Relaxed structures: Al2Se3

Biaxial strain was applied to Al2Se3 in the (001) plane. Positive strain is tensile. The atoms and the rest of the lattice relaxed, so that the only stress is the imposed one.

Al2Se3 (Cc), relaxed in PBEsol+D3(BJ) (VASP):
{"group": "Cc", "cell": {"a": 11.433, "b": 6.585, "c": 7.233, "beta": 121.09}, "sites": [["Al", "4a", 0.0088, 0.0684, 0.0104], ["Al", "4a", 0.1672, 0.4043, 0.4992], ["Se", "4a", 0.0256, 0.4243, 0.1105], ["Se", "4a", 0.221, 0.0784, 0.6362], ["Se", "4a", 0.3691, 0.3905, 0.1187]]}

Al2Se3 (Cc), relaxed in HISS (our DFT code):
{"group": "Cc", "cell": {"a": 11.778, "b": 6.751, "c": 7.366, "beta": 121.2}, "sites": [["Al", "4a", 0.0076, 0.0661, 0.0082], ["Al", "4a", 0.1664, 0.4037, 0.4958], ["Se", "4a", 0.0375, 0.4137, 0.1119], ["Se", "4a", 0.2094, 0.0889, 0.6357], ["Se", "4a", 0.3707, 0.4125, 0.1235]]}

Al2Se3 (Cc), -2% biaxial strain in the (001) plane, relaxed in r2SCAN (our DFT code):
{"group": "Cc", "cell": {"a": 11.581, "b": 6.641, "c": 7.395, "beta": 120.43}, "sites": [["Al", "4a", 0.0072, 0.0676, 0.0068], ["Al", "4a", 0.1665, 0.4039, 0.4961], ["Se", "4a", 0.0334, 0.4191, 0.1149], ["Se", "4a", 0.2137, 0.0829, 0.6329], ["Se", "4a", 0.3708, 0.4032, 0.1243]]}

Al2Se3 (Cc), -2% biaxial strain in the (001) plane, relaxed in PBEsol (our DFT code):
{"group": "Cc", "cell": {"a": 11.435, "b": 6.567, "c": 7.326, "beta": 120.35}, "sites": [["Al", "4a", 0.0077, 0.0677, 0.0074], ["Al", "4a", 0.167, 0.4045, 0.4971], ["Se", "4a", 0.0278, 0.4234, 0.1134], ["Se", "4a", 0.2193, 0.0792, 0.6356], ["Se", "4a", 0.3699, 0.3919, 0.1215]]}

Al2Se3 (Cc), -2% biaxial strain in the (001) plane, relaxed in PBEsol+D3(BJ) (VASP):
{"group": "Cc", "cell": {"a": 11.204, "b": 6.453, "c": 7.231, "beta": 120.29}, "sites": [["Al", "4a", 0.0078, 0.0686, 0.006], ["Al", "4a", 0.167, 0.4045, 0.498], ["Se", "4a", 0.0233, 0.4267, 0.1132], ["Se", "4a", 0.2242, 0.076, 0.6393], ["Se", "4a", 0.3693, 0.3838, 0.1186]]}

Al2Se3 (Cc), -2% biaxial strain in the (001) plane, relaxed in r2SCAN+rVV10 (our DFT code):
{"group": "Cc", "cell": {"a": 11.463, "b": 6.585, "c": 7.361, "beta": 120.38}, "sites": [["Al", "4a", 0.0073, 0.0683, 0.0064], ["Al", "4a", 0.1664, 0.404, 0.4965], ["Se", "4a", 0.0308, 0.4214, 0.115], ["Se", "4a", 0.2165, 0.0808, 0.634], ["Se", "4a", 0.3706, 0.3984, 0.1232]]}

Al2Se3 (Cc), -2% biaxial strain in the (001) plane, relaxed in HSE06 (our DFT code):
{"group": "Cc", "cell": {"a": 11.623, "b": 6.657, "c": 7.386, "beta": 120.48}, "sites": [["Al", "4a", 0.0072, 0.0669, 0.0075], ["Al", "4a", 0.1666, 0.404, 0.496], ["Se", "4a", 0.034, 0.4184, 0.1144], ["Se", "4a", 0.213, 0.0835, 0.6328], ["Se", "4a", 0.3707, 0.4039, 0.1244]]}

Al2Se3 (Cc), -2% biaxial strain in the (001) plane, relaxed in HISS (our DFT code):
{"group": "Cc", "cell": {"a": 11.544, "b": 6.616, "c": 7.37, "beta": 120.58}, "sites": [["Al", "4a", 0.0071, 0.068, 0.0072], ["Al", "4a", 0.1663, 0.4041, 0.4962], ["Se", "4a", 0.034, 0.419, 0.1153], ["Se", "4a", 0.2133, 0.0829, 0.6317], ["Se", "4a", 0.371, 0.4045, 0.1246]]}

Al2Se3 (Cc), -1% biaxial strain in the (001) plane, relaxed in r2SCAN (our DFT code):
{"group": "Cc", "cell": {"a": 11.699, "b": 6.708, "c": 7.395, "beta": 120.76}, "sites": [["Al", "4a", 0.0075, 0.0668, 0.0075], ["Al", "4a", 0.1665, 0.4037, 0.4961], ["Se", "4a", 0.035, 0.4168, 0.1133], ["Se", "4a", 0.2119, 0.0855, 0.6343], ["Se", "4a", 0.3707, 0.4069, 0.1238]]}

Al2Se3 (Cc), -1% biaxial strain in the (001) plane, relaxed in PBEsol (our DFT code):
{"group": "Cc", "cell": {"a": 11.552, "b": 6.634, "c": 7.325, "beta": 120.7}, "sites": [["Al", "4a", 0.0081, 0.0671, 0.0086], ["Al", "4a", 0.167, 0.4043, 0.4973], ["Se", "4a", 0.0292, 0.4214, 0.1119], ["Se", "4a", 0.2175, 0.0814, 0.636], ["Se", "4a", 0.3698, 0.3956, 0.1212]]}

Al2Se3 (Cc), -1% biaxial strain in the (001) plane, relaxed in PBEsol+D3(BJ) (VASP):
{"group": "Cc", "cell": {"a": 11.319, "b": 6.519, "c": 7.232, "beta": 120.69}, "sites": [["Al", "4a", 0.0083, 0.0687, 0.0083], ["Al", "4a", 0.1671, 0.4044, 0.4987], ["Se", "4a", 0.0244, 0.4257, 0.1119], ["Se", "4a", 0.2227, 0.0769, 0.6373], ["Se", "4a", 0.3692, 0.3871, 0.1187]]}

Al2Se3 (Cc), -1% biaxial strain in the (001) plane, relaxed in r2SCAN+rVV10 (our DFT code):
{"group": "Cc", "cell": {"a": 11.58, "b": 6.652, "c": 7.36, "beta": 120.73}, "sites": [["Al", "4a", 0.0076, 0.0677, 0.0075], ["Al", "4a", 0.1665, 0.4038, 0.4967], ["Se", "4a", 0.0322, 0.4193, 0.1134], ["Se", "4a", 0.2148, 0.0831, 0.6347], ["Se", "4a", 0.3704, 0.4019, 0.1228]]}

Al2Se3 (Cc), -1% biaxial strain in the (001) plane, relaxed in HSE06 (our DFT code):
{"group": "Cc", "cell": {"a": 11.741, "b": 6.725, "c": 7.385, "beta": 120.8}, "sites": [["Al", "4a", 0.0075, 0.066, 0.008], ["Al", "4a", 0.1667, 0.4038, 0.4959], ["Se", "4a", 0.0358, 0.4158, 0.1127], ["Se", "4a", 0.2111, 0.0864, 0.6346], ["Se", "4a", 0.3705, 0.4079, 0.1238]]}

Al2Se3 (Cc), -1% biaxial strain in the (001) plane, relaxed in HISS (our DFT code):
{"group": "Cc", "cell": {"a": 11.662, "b": 6.683, "c": 7.368, "beta": 120.9}, "sites": [["Al", "4a", 0.0074, 0.0672, 0.0078], ["Al", "4a", 0.1663, 0.4039, 0.4961], ["Se", "4a", 0.0357, 0.4165, 0.1136], ["Se", "4a", 0.2114, 0.0856, 0.6333], ["Se", "4a", 0.3708, 0.4084, 0.1241]]}

Al2Se3 (Cc), +1% biaxial strain in the (001) plane, relaxed in r2SCAN (our DFT code):
{"group": "Cc", "cell": {"a": 11.936, "b": 6.844, "c": 7.389, "beta": 121.37}, "sites": [["Al", "4a", 0.008, 0.0648, 0.0083], ["Al", "4a", 0.1666, 0.4033, 0.4954], ["Se", "4a", 0.0386, 0.4114, 0.1097], ["Se", "4a", 0.208, 0.0918, 0.6389], ["Se", "4a", 0.3704, 0.4152, 0.1226]]}

Al2Se3 (Cc), +1% biaxial strain in the (001) plane, relaxed in PBEsol (our DFT code):
{"group": "Cc", "cell": {"a": 11.785, "b": 6.768, "c": 7.322, "beta": 121.35}, "sites": [["Al", "4a", 0.0087, 0.0654, 0.0102], ["Al", "4a", 0.1672, 0.404, 0.497], ["Se", "4a", 0.0326, 0.4165, 0.1083], ["Se", "4a", 0.2137, 0.087, 0.6393], ["Se", "4a", 0.3695, 0.4036, 0.1203]]}

Al2Se3 (Cc), +1% biaxial strain in the (001) plane, relaxed in PBEsol+D3(BJ) (VASP):
{"group": "Cc", "cell": {"a": 11.547, "b": 6.65, "c": 7.232, "beta": 121.45}, "sites": [["Al", "4a", 0.0093, 0.068, 0.012], ["Al", "4a", 0.1672, 0.4042, 0.4995], ["Se", "4a", 0.0269, 0.4225, 0.1088], ["Se", "4a", 0.2193, 0.0803, 0.6362], ["Se", "4a", 0.3689, 0.3942, 0.1185]]}

Al2Se3 (Cc), +1% biaxial strain in the (001) plane, relaxed in r2SCAN+rVV10 (our DFT code):
{"group": "Cc", "cell": {"a": 11.814, "b": 6.786, "c": 7.356, "beta": 121.37}, "sites": [["Al", "4a", 0.0083, 0.066, 0.0089], ["Al", "4a", 0.1666, 0.4034, 0.4964], ["Se", "4a", 0.0354, 0.4146, 0.11], ["Se", "4a", 0.2112, 0.0884, 0.638], ["Se", "4a", 0.3701, 0.4097, 0.1218]]}

Al2Se3 (Cc), +1% biaxial strain in the (001) plane, relaxed in HSE06 (our DFT code):
{"group": "Cc", "cell": {"a": 11.979, "b": 6.86, "c": 7.379, "beta": 121.4}, "sites": [["Al", "4a", 0.008, 0.064, 0.0086], ["Al", "4a", 0.1668, 0.4034, 0.4951], ["Se", "4a", 0.0395, 0.4101, 0.109], ["Se", "4a", 0.2071, 0.0931, 0.6398], ["Se", "4a", 0.3703, 0.4165, 0.1225]]}

Al2Se3 (Cc), +1% biaxial strain in the (001) plane, relaxed in HISS (our DFT code):
{"group": "Cc", "cell": {"a": 11.897, "b": 6.818, "c": 7.364, "beta": 121.49}, "sites": [["Al", "4a", 0.0078, 0.065, 0.0083], ["Al", "4a", 0.1664, 0.4035, 0.4953], ["Se", "4a", 0.0395, 0.4107, 0.11], ["Se", "4a", 0.2073, 0.0924, 0.6386], ["Se", "4a", 0.3706, 0.417, 0.1228]]}

Al2Se3 (Cc), +2% biaxial strain in the (001) plane, relaxed in r2SCAN (our DFT code):
{"group": "Cc", "cell": {"a": 12.054, "b": 6.912, "c": 7.386, "beta": 121.67}, "sites": [["Al", "4a", 0.0082, 0.0637, 0.0085], ["Al", "4a", 0.1666, 0.4031, 0.4949], ["Se", "4a", 0.0405, 0.4084, 0.1078], ["Se", "4a", 0.2059, 0.0954, 0.6419], ["Se", "4a", 0.3703, 0.4197, 0.122]]}

Al2Se3 (Cc), +2% biaxial strain in the (001) plane, relaxed in PBEsol (our DFT code):
{"group": "Cc", "cell": {"a": 11.902, "b": 6.835, "c": 7.316, "beta": 121.58}, "sites": [["Al", "4a", 0.0089, 0.0643, 0.0097], ["Al", "4a", 0.1672, 0.4037, 0.4963], ["Se", "4a", 0.0346, 0.4132, 0.1063], ["Se", "4a", 0.2115, 0.0909, 0.6436], ["Se", "4a", 0.3693, 0.4082, 0.1191]]}

Al2Se3 (Cc), +2% biaxial strain in the (001) plane, relaxed in PBEsol+D3(BJ) (VASP):
{"group": "Cc", "cell": {"a": 11.662, "b": 6.716, "c": 7.232, "beta": 121.8}, "sites": [["Al", "4a", 0.0097, 0.0674, 0.0134], ["Al", "4a", 0.1673, 0.404, 0.4994], ["Se", "4a", 0.0283, 0.4205, 0.1069], ["Se", "4a", 0.2175, 0.0826, 0.637], ["Se", "4a", 0.3688, 0.3981, 0.1182]]}

Al2Se3 (Cc), +2% biaxial strain in the (001) plane, relaxed in r2SCAN+rVV10 (our DFT code):
{"group": "Cc", "cell": {"a": 11.93, "b": 6.854, "c": 7.354, "beta": 121.68}, "sites": [["Al", "4a", 0.0085, 0.0651, 0.0092], ["Al", "4a", 0.1666, 0.4031, 0.496], ["Se", "4a", 0.0372, 0.4118, 0.1081], ["Se", "4a", 0.2092, 0.0916, 0.6406], ["Se", "4a", 0.37, 0.414, 0.1211]]}

Al2Se3 (Cc), +2% biaxial strain in the (001) plane, relaxed in HSE06 (our DFT code):
{"group": "Cc", "cell": {"a": 12.097, "b": 6.928, "c": 7.375, "beta": 121.69}, "sites": [["Al", "4a", 0.0082, 0.0629, 0.0087], ["Al", "4a", 0.1668, 0.4032, 0.4945], ["Se", "4a", 0.0416, 0.407, 0.1071], ["Se", "4a", 0.2049, 0.0968, 0.643], ["Se", "4a", 0.3702, 0.4211, 0.1217]]}

Al2Se3 (Cc), +2% biaxial strain in the (001) plane, relaxed in HISS (our DFT code):
{"group": "Cc", "cell": {"a": 12.015, "b": 6.886, "c": 7.36, "beta": 121.77}, "sites": [["Al", "4a", 0.0081, 0.0639, 0.0083], ["Al", "4a", 0.1664, 0.4033, 0.4947], ["Se", "4a", 0.0415, 0.4075, 0.1081], ["Se", "4a", 0.2052, 0.0962, 0.6418], ["Se", "4a", 0.3705, 0.4217, 0.1221]]}

Al2Se3 (Cc), +2% biaxial strain in the (001) plane, other dimensions held, relaxed in r2SCAN (our DFT code):
{"group": "Cc", "cell": {"a": 12.054, "b": 6.912, "c": 7.432, "beta": 121.58}, "sites": [["Al", "4a", 0.0079, 0.0635, 0.008], ["Al", "4a", 0.1664, 0.4033, 0.4944], ["Se", "4a", 0.0411, 0.4081, 0.1089], ["Se", "4a", 0.2055, 0.0956, 0.6407], ["Se", "4a", 0.3706, 0.42, 0.1231]]}

Al2Se3 (Cc), +2% biaxial strain in the (001) plane, other dimensions held, relaxed in PBEsol (our DFT code):
{"group": "Cc", "cell": {"a": 11.902, "b": 6.835, "c": 7.363, "beta": 121.53}, "sites": [["Al", "4a", 0.0086, 0.0641, 0.0094], ["Al", "4a", 0.167, 0.4039, 0.4958], ["Se", "4a", 0.0352, 0.413, 0.1073], ["Se", "4a", 0.2111, 0.0911, 0.6421], ["Se", "4a", 0.3697, 0.4086, 0.1204]]}

Al2Se3 (Cc), +2% biaxial strain in the (001) plane, other dimensions held, relaxed in PBEsol+D3(BJ) (VASP):
{"group": "Cc", "cell": {"a": 11.662, "b": 6.716, "c": 7.272, "beta": 121.59}, "sites": [["Al", "4a", 0.0093, 0.0669, 0.0119], ["Al", "4a", 0.1671, 0.4041, 0.4985], ["Se", "4a", 0.0291, 0.4197, 0.1079], ["Se", "4a", 0.2171, 0.0835, 0.6377], ["Se", "4a", 0.3691, 0.3986, 0.1191]]}

Al2Se3 (Cc), +2% biaxial strain in the (001) plane, other dimensions held, relaxed in r2SCAN+rVV10 (our DFT code):
{"group": "Cc", "cell": {"a": 11.931, "b": 6.854, "c": 7.399, "beta": 121.56}, "sites": [["Al", "4a", 0.0082, 0.0648, 0.0086], ["Al", "4a", 0.1664, 0.4033, 0.4955], ["Se", "4a", 0.0378, 0.4115, 0.1092], ["Se", "4a", 0.2088, 0.0919, 0.6394], ["Se", "4a", 0.3704, 0.4144, 0.1223]]}

Al2Se3 (Cc), +2% biaxial strain in the (001) plane, other dimensions held, relaxed in HSE06 (our DFT code):
{"group": "Cc", "cell": {"a": 12.097, "b": 6.928, "c": 7.422, "beta": 121.61}, "sites": [["Al", "4a", 0.0078, 0.0627, 0.0081], ["Al", "4a", 0.1666, 0.4034, 0.494], ["Se", "4a", 0.0422, 0.4067, 0.1082], ["Se", "4a", 0.2045, 0.0971, 0.6418], ["Se", "4a", 0.3705, 0.4216, 0.1229]]}

Al2Se3 (Cc), +2% biaxial strain in the (001) plane, other dimensions held, relaxed in HISS (our DFT code):
{"group": "Cc", "cell": {"a": 12.015, "b": 6.886, "c": 7.405, "beta": 121.69}, "sites": [["Al", "4a", 0.0077, 0.0636, 0.0079], ["Al", "4a", 0.1662, 0.4035, 0.4941], ["Se", "4a", 0.0422, 0.4072, 0.1092], ["Se", "4a", 0.2047, 0.0964, 0.6406], ["Se", "4a", 0.3708, 0.4221, 0.1233]]}
